Relaxed structures: InGaAlAs3

One point defect at a time was put into InGaAlAs3: Al vacancy; Li interstitial. The perfect cell has 30 atoms. Its lattice was held, and the atoms relaxed.

A neutral Al vacancy in InGaAlAs3 (Imm2), 30-atom cell, relaxed in r2SCAN (VASP):
29
Lattice="4.1119 8.2113 0 8.2239 -4.1056 0 -2.056 6.1585 -8.7421" pbc="T T T"
In 2.056 6.158 -8.716
As -0.024 6.147 -7.125
As 4.136 6.17 -7.125
As 8.239 6.158 -7.144
As 4.112 10.264 -7.102
As 8.209 10.264 -7.144
Ga 8.224 8.211 -5.762
Ga 0.035 4.125 -5.695
Ga 4.096 4.117 -5.72
Ga 8.24 4.095 -5.72
Ga 4.077 8.192 -5.695
As 6.16 0.007 -4.352
As 6.168 4.106 -4.353
As 6.176 8.204 -4.352
As 2.075 4.189 -4.276
As 2.037 8.128 -4.276
Al 2.062 2.077 -2.992
Al 10.273 6.135 -2.992
Al 6.206 2.058 -2.926
Al 6.13 6.154 -2.926
As 8.398 2.057 -1.804
As 3.938 6.154 -1.804
As 8.224 -2.053 -1.616
As 4.116 2.063 -1.596
As 8.22 6.148 -1.596
In 8.238 0.082 -0.064
In 8.21 4.004 -0.052
In 4.126 4.208 -0.052
In 4.098 8.129 -0.064

A neutral Al vacancy in InGaAlAs3 (Imm2), 30-atom cell, relaxed in PBEsol (GPAW):
29
Lattice="4.116 8.2183 0 8.2319 -4.1091 0 -2.058 6.1637 -8.7202" pbc="T T T"
In 2.058 6.164 -8.693
As -0.031 6.145 -7.12
As 4.147 6.182 -7.12
As 8.257 6.157 -7.139
As 4.116 10.273 -7.105
As 8.206 10.28 -7.139
Ga 8.232 8.218 -5.755
Ga 0.061 4.121 -5.671
Ga 4.081 4.126 -5.696
Ga 8.267 4.092 -5.696
Ga 4.055 8.207 -5.671
As 6.173 -0.008 -4.339
As 6.174 4.109 -4.336
As 6.175 8.226 -4.339
As 2.08 4.294 -4.193
As 2.036 8.034 -4.193
Al 2.074 2.109 -2.99
Al 10.273 6.109 -2.99
Al 6.246 2.052 -2.909
Al 6.102 6.166 -2.909
As 8.499 2.045 -1.846
As 3.849 6.173 -1.846
As 8.232 -2.055 -1.607
As 4.139 2.072 -1.583
As 8.209 6.147 -1.583
In 8.255 0.091 -0.07
In 8.216 3.981 -0.071
In 4.132 4.237 -0.071
In 4.093 8.127 -0.07

A neutral Li interstitial in InGaAlAs3 (Imm2), 30-atom cell, relaxed in r2SCAN (VASP):
31
Lattice="4.1119 8.2113 0 8.2239 -4.1056 0 -2.056 6.1585 -8.7421" pbc="T T T"
As 0.065 6.166 -7.165
As 4.178 6.158 -7.164
As 8.292 6.151 -7.165
As 4.14 10.265 -7.207
As 8.328 10.263 -7.207
Li 6.234 10.264 -5.864
Ga 0.029 4.126 -5.8
Ga 4.22 4.123 -5.795
Ga 8.29 4.106 -5.796
Ga 4.137 8.194 -5.795
Ga 8.327 8.19 -5.8
As 6.234 0 -4.385
As 2.126 4.106 -4.38
As 6.249 4.103 -4.396
As 2.107 8.214 -4.396
As 6.231 8.211 -4.38
Al 6.237 2.053 -3.027
Al 6.239 6.139 -3.022
Al 2.118 6.178 -3.022
Al 10.343 6.158 -3.027
Al 2.122 2.053 -2.947
As 8.271 -2.035 -1.654
As 4.197 2.035 -1.654
As 8.291 2.028 -1.679
As 4.178 6.158 -1.687
As 8.289 6.184 -1.679
In 0.117 0 -0.081
In 4.128 4.106 -0.081
In 8.29 4.106 -0.113
In 4.179 -0.007 -0.022
In 8.289 0.007 -0.022

A neutral Li interstitial in InGaAlAs3 (Imm2), 30-atom cell, relaxed in PBEsol (GPAW):
31
Lattice="4.116 8.2183 0 8.2319 -4.1091 0 -2.058 6.1637 -8.7202" pbc="T T T"
As 0.067 6.169 -7.161
As 4.182 6.164 -7.163
As 8.297 6.159 -7.161
As 4.137 10.272 -7.208
As 8.343 10.273 -7.208
Ga 0.033 4.125 -5.788
Ga 4.218 4.126 -5.786
Ga 8.298 4.109 -5.788
Ga 4.146 8.201 -5.786
Ga 8.332 8.203 -5.788
Li 6.24 10.273 -5.847
As 6.24 0 -4.371
As 2.127 4.115 -4.361
As 6.255 4.104 -4.385
As 2.11 8.224 -4.385
As 6.238 8.213 -4.361
Al 6.245 2.055 -3.014
Al 6.247 6.137 -3.005
Al 2.118 6.191 -3.005
Al 10.352 6.163 -3.014
Al 2.124 2.055 -2.935
As 8.298 2.031 -1.66
As 4.182 6.164 -1.673
As 8.299 6.188 -1.66
As 8.278 -2.034 -1.64
As 4.202 2.034 -1.64
In 0.123 0.001 -0.086
In 4.125 4.108 -0.086
In 8.298 4.109 -0.107
In 4.183 -0.007 -0.024
In 8.298 0.007 -0.024
